Relaxed structures: InAl4AsSb4

In InAl4AsSb4, one In atom in 4 was replaced by Mg, Sn or Pb. All runs used one cell of 40 atoms, in which the atoms and the lattice relaxed.

InAl4AsSb4 (R3m), relaxed in LC-ωPBE:
{"group": "R3m", "cell": {"a": 4.278, "c": 52.65}, "sites": [["Al", "3a", 0, 0, 0.0021], ["Al", "3a", 0, 0, 0.4025], ["Al", "3a", 0, 0, 0.6017], ["Al", "3a", 0, 0, 0.7953], ["As", "3a", 0, 0, 0.4489], ["In", "3a", 0, 0, 0.1991], ["Sb", "3a", 0, 0, 0.0521], ["Sb", "3a", 0, 0, 0.2514], ["Sb", "3a", 0, 0, 0.6517], ["Sb", "3a", 0, 0, 0.8451]]}

Mg substituting for In in InAl4AsSb4 (R3m), 1 in 4, spin-polarized, relaxed in r2SCAN:
{"group": "R3m", "cell": {"a": 8.65, "c": 53.746}, "sites": [["Al", "3a", 0, 0, 0.0979], ["Al", "3a", 0, 0, 0.4971], ["Al", "3a", 0, 0, 0.705], ["Al", "3a", 0, 0, 0.8982], ["Al", "9b", 0.0001, 0.5, 0.4979], ["Al", "9b", 0.001, 0.5005, 0.8976], ["Al", "9b", 0.0016, 0.5008, 0.7053], ["Al", "9b", 0.1671, 0.3342, 0.4308], ["As", "3a", 0, 0, 0.0519], ["As", "9b", 0.167, 0.334, 0.3849], ["In", "9b", 0.1699, 0.3398, 0.6344], ["Mg", "3a", 0, 0, 0.2978], ["Sb", "3a", 0, 0, 0.247], ["Sb", "3a", 0, 0, 0.4475], ["Sb", "3a", 0, 0, 0.6552], ["Sb", "3a", 0, 0, 0.8484], ["Sb", "9b", 0.0004, 0.5002, 0.4482], ["Sb", "9b", 0.0007, 0.5004, 0.2484], ["Sb", "9b", 0.1677, 0.3355, 0.1812], ["Sb", "9b", 0.1729, 0.3458, 0.9892]]}

Mg substituting for In in InAl4AsSb4 (R3m), 1 in 4, spin-polarized, relaxed in PBEsol:
{"group": "R3m", "cell": {"a": 8.619, "c": 53.568}, "sites": [["Al", "3a", 0, 0, 0.0979], ["Al", "3a", 0, 0, 0.4968], ["Al", "3a", 0, 0, 0.7049], ["Al", "3a", 0, 0, 0.8983], ["Al", "9b", 0, 0.5, 0.498], ["Al", "9b", 0.0013, 0.5007, 0.7054], ["Al", "9b", 0.167, 0.3341, 0.2309], ["Al", "9b", 0.1674, 0.3347, 0.4308], ["As", "3a", 0, 0, 0.0518], ["As", "9b", 0.1671, 0.3342, 0.3847], ["In", "9b", 0.1706, 0.3413, 0.6346], ["Mg", "3a", 0, 0, 0.297], ["Sb", "3a", 0, 0, 0.2463], ["Sb", "3a", 0, 0, 0.4473], ["Sb", "3a", 0, 0, 0.6551], ["Sb", "3a", 0, 0, 0.8485], ["Sb", "9b", 0.0004, 0.5002, 0.4483], ["Sb", "9b", 0.0005, 0.5002, 0.2487], ["Sb", "9b", 0.1681, 0.3363, 0.1812], ["Sb", "9b", 0.1743, 0.3486, 0.9893]]}

Sn substituting for In in InAl4AsSb4 (R3m), 1 in 4, relaxed in r2SCAN:
{"group": "R3m", "cell": {"a": 8.706, "c": 53.587}, "sites": [["Al", "3a", 0, 0, 0.1021], ["Al", "3a", 0, 0, 0.2942], ["Al", "3a", 0, 0, 0.5028], ["Al", "3a", 0, 0, 0.9022], ["Al", "9b", 0.0004, 0.5002, 0.9025], ["Al", "9b", 0.0006, 0.5003, 0.2939], ["Al", "9b", 0.0018, 0.5009, 0.1025], ["Al", "9b", 0.1668, 0.3337, 0.8356], ["As", "3a", 0, 0, 0.9484], ["As", "9b", 0.1667, 0.3334, 0.2821], ["In", "9b", 0.1684, 0.3367, 0.0328], ["Sb", "3a", 0, 0, 0.1519], ["Sb", "3a", 0, 0, 0.3442], ["Sb", "3a", 0, 0, 0.5525], ["Sb", "3a", 0, 0, 0.7534], ["Sb", "9b", 0.0008, 0.5004, 0.1523], ["Sb", "9b", 0.1667, 0.3334, 0.0854], ["Sb", "9b", 0.1668, 0.3337, 0.8854], ["Sb", "9b", 0.1695, 0.339, 0.6773], ["Sn", "3a", 0, 0, 0.6987]]}

Sn substituting for In in InAl4AsSb4 (R3m), 1 in 4, relaxed in PBEsol:
{"group": "R3m", "cell": {"a": 8.682, "c": 53.284}, "sites": [["Al", "3a", 0, 0, 0.1023], ["Al", "3a", 0, 0, 0.2939], ["Al", "3a", 0, 0, 0.5024], ["Al", "3a", 0, 0, 0.9025], ["Al", "9b", 0.0007, 0.5003, 0.2937], ["Al", "9b", 0.0013, 0.5007, 0.1023], ["Al", "9b", 0.1667, 0.3334, 0.2359], ["Al", "9b", 0.1668, 0.3335, 0.8357], ["As", "3a", 0, 0, 0.949], ["As", "9b", 0.0001, 0.5, 0.949], ["In", "9b", 0.1691, 0.3381, 0.0329], ["Sb", "3a", 0, 0, 0.1522], ["Sb", "3a", 0, 0, 0.344], ["Sb", "3a", 0, 0, 0.5524], ["Sb", "3a", 0, 0, 0.7524], ["Sb", "9b", 0.0002, 0.5001, 0.7522], ["Sb", "9b", 0.1667, 0.3335, 0.8857], ["Sb", "9b", 0.1668, 0.3336, 0.4855], ["Sb", "9b", 0.1704, 0.3408, 0.6774], ["Sn", "3a", 0, 0, 0.6981]]}

Sn substituting for In in InAl4AsSb4 (R3m), 1 in 4, relaxed in HSE06:
{"group": "R3m", "cell": {"a": 8.688, "c": 53.607}, "sites": [["Al", "3a", 0, 0, 0.102], ["Al", "3a", 0, 0, 0.2946], ["Al", "3a", 0, 0, 0.5029], ["Al", "3a", 0, 0, 0.902], ["Al", "9b", 0, 0.5, 0.294], ["Al", "9b", 0.0008, 0.5004, 0.9025], ["Al", "9b", 0.0019, 0.501, 0.1026], ["Al", "9b", 0.1669, 0.3339, 0.8355], ["As", "3a", 0, 0, 0.9481], ["As", "9b", 0, 0.5, 0.9487], ["In", "9b", 0.168, 0.336, 0.0328], ["Sb", "3a", 0, 0, 0.1517], ["Sb", "3a", 0, 0, 0.3444], ["Sb", "3a", 0, 0, 0.5527], ["Sb", "3a", 0, 0, 0.7536], ["Sb", "9b", 0.0012, 0.5006, 0.1523], ["Sb", "9b", 0.1668, 0.3336, 0.0853], ["Sb", "9b", 0.1669, 0.3339, 0.8853], ["Sb", "9b", 0.1693, 0.3386, 0.6773], ["Sn", "3a", 0, 0, 0.6989]]}

Pb substituting for In in InAl4AsSb4 (R3m), 1 in 4, relaxed in r2SCAN:
{"group": "R3m", "cell": {"a": 8.718, "c": 53.691}, "sites": [["Al", "3a", 0, 0, 0.1019], ["Al", "3a", 0, 0, 0.2944], ["Al", "3a", 0, 0, 0.5033], ["Al", "3a", 0, 0, 0.9017], ["Al", "9b", 0.001, 0.5005, 0.9026], ["Al", "9b", 0.0037, 0.5019, 0.1028], ["Al", "9b", 0.1671, 0.3341, 0.8355], ["Al", "9b", 0.1672, 0.3344, 0.6271], ["As", "3a", 0, 0, 0.9476], ["As", "9b", 0.0005, 0.5003, 0.9487], ["In", "9b", 0.168, 0.336, 0.0326], ["Pb", "3a", 0, 0, 0.6995], ["Sb", "3a", 0, 0, 0.1517], ["Sb", "3a", 0, 0, 0.3443], ["Sb", "3a", 0, 0, 0.5529], ["Sb", "3a", 0, 0, 0.7554], ["Sb", "9b", 0.0021, 0.5011, 0.1526], ["Sb", "9b", 0.1667, 0.3335, 0.0853], ["Sb", "9b", 0.1672, 0.3343, 0.8853], ["Sb", "9b", 0.1722, 0.3445, 0.6768]]}

Pb substituting for In in InAl4AsSb4 (R3m), 1 in 4, relaxed in PBEsol:
{"group": "R3m", "cell": {"a": 8.69, "c": 53.446}, "sites": [["Al", "3a", 0, 0, 0.1019], ["Al", "3a", 0, 0, 0.2943], ["Al", "3a", 0, 0, 0.5033], ["Al", "3a", 0, 0, 0.9017], ["Al", "9b", 0.001, 0.5005, 0.9026], ["Al", "9b", 0.0036, 0.5018, 0.1027], ["Al", "9b", 0.167, 0.3341, 0.8355], ["Al", "9b", 0.1671, 0.3343, 0.627], ["As", "3a", 0, 0, 0.9479], ["As", "9b", 0.0004, 0.5002, 0.9489], ["In", "9b", 0.1683, 0.3366, 0.0327], ["Pb", "3a", 0, 0, 0.6992], ["Sb", "3a", 0, 0, 0.1517], ["Sb", "3a", 0, 0, 0.3443], ["Sb", "3a", 0, 0, 0.5529], ["Sb", "3a", 0, 0, 0.7549], ["Sb", "9b", 0.0019, 0.501, 0.1525], ["Sb", "9b", 0.1667, 0.3334, 0.0853], ["Sb", "9b", 0.1672, 0.3344, 0.8853], ["Sb", "9b", 0.1728, 0.3456, 0.6768]]}

Pb substituting for In in InAl4AsSb4 (R3m), 1 in 4, relaxed in HSE06:
{"group": "R3m", "cell": {"a": 8.702, "c": 53.662}, "sites": [["Al", "3a", 0, 0, 0.0985], ["Al", "3a", 0, 0, 0.4968], ["Al", "3a", 0, 0, 0.7054], ["Al", "3a", 0, 0, 0.8981], ["Al", "9b", 0.0008, 0.5004, 0.4979], ["Al", "9b", 0.0015, 0.5007, 0.7061], ["Al", "9b", 0.1672, 0.3343, 0.4308], ["Al", "9b", 0.1681, 0.3362, 0.2305], ["As", "3a", 0, 0, 0.0525], ["As", "9b", 0.1669, 0.3338, 0.3846], ["In", "9b", 0.003, 0.5015, 0.3005], ["Pb", "3a", 0, 0, 0.301], ["Sb", "3a", 0, 0, 0.2452], ["Sb", "3a", 0, 0, 0.4472], ["Sb", "3a", 0, 0, 0.6555], ["Sb", "3a", 0, 0, 0.8483], ["Sb", "9b", 0.0003, 0.5002, 0.248], ["Sb", "9b", 0.0011, 0.5006, 0.4482], ["Sb", "9b", 0.0125, 0.5063, 0.6564], ["Sb", "9b", 0.1676, 0.3352, 0.1809]]}
